Relaxed structures: ZnO

In ZnO, every O atom was replaced by S or Se. Each began in the structure of ZnO, and the atoms and the lattice relaxed within its symmetry.

ZnO (P42/mnm), relaxed in PBEsol (VASP):
{"group": "P4_2/mnm", "cell": {"a": 5.528, "c": 3.249}, "sites": [["O", "4f", 0.1819, 0.8181, 0.5], ["Zn", "4g", 0.182, 0.182, 0.5]]}

ZnO (P42/mnm), relaxed in PBE (GPAW):
{"group": "P4_2/mnm", "cell": {"a": 5.61, "c": 3.28}, "sites": [["O", "4f", 0.1815, 0.8185, 0.5], ["Zn", "4g", 0.1815, 0.1815, 0.5]]}

ZnO (P42/mnm), relaxed in WC (SIESTA):
{"group": "P4_2/mnm", "cell": {"a": 5.527, "c": 3.262}, "sites": [["O", "4f", 0.1812, 0.8188, 0.5], ["Zn", "4g", 0.1833, 0.1833, 0.5]]}

ZnS (P42/mnm), relaxed in PBE (GPAW):
{"group": "P4_2/mnm", "cell": {"a": 6.63, "c": 3.864}, "sites": [["S", "4f", 0.1858, 0.8142, 0.5], ["Zn", "4g", 0.175, 0.175, 0.5]]}

ZnS (P42/mnm), relaxed in WC (SIESTA):
{"group": "P4_2/mnm", "cell": {"a": 6.552, "c": 3.863}, "sites": [["S", "4f", 0.1869, 0.8131, 0.5], ["Zn", "4g", 0.1757, 0.1757, 0.5]]}

ZnSe (P42/mnm), relaxed in PBEsol (VASP):
{"group": "P4_2/mnm", "cell": {"a": 6.868, "c": 4.009}, "sites": [["Se", "4f", 0.1862, 0.8138, 0.5], ["Zn", "4g", 0.1741, 0.1741, 0.5]]}

ZnSe (P42/mnm), relaxed in WC (SIESTA):
{"group": "P4_2/mnm", "cell": {"a": 6.912, "c": 4.07}, "sites": [["Se", "4f", 0.187, 0.813, 0.5], ["Zn", "4g", 0.1745, 0.1745, 0.5]]}
